Relaxed structures: GaBi

Hydrostatic pressure was applied to GaBi. The atoms and the lattice relaxed at each pressure.

GaBi (F-43m), at 1 GPa, relaxed in PBE (VASP):
{"group": "F-43m", "cell": {"a": 6.396}, "sites": [["Bi", "4a", 0, 0, 0], ["Ga", "4c", 0.25, 0.25, 0.25]]}

GaBi (F-43m), at 2 GPa, relaxed in PBE (VASP):
{"group": "F-43m", "cell": {"a": 6.346}, "sites": [["Bi", "4a", 0, 0, 0], ["Ga", "4c", 0.25, 0.25, 0.25]]}

GaBi (F-43m), at 4 GPa, relaxed in PBE (VASP):
{"group": "F-43m", "cell": {"a": 6.261}, "sites": [["Bi", "4a", 0, 0, 0], ["Ga", "4c", 0.25, 0.25, 0.25]]}
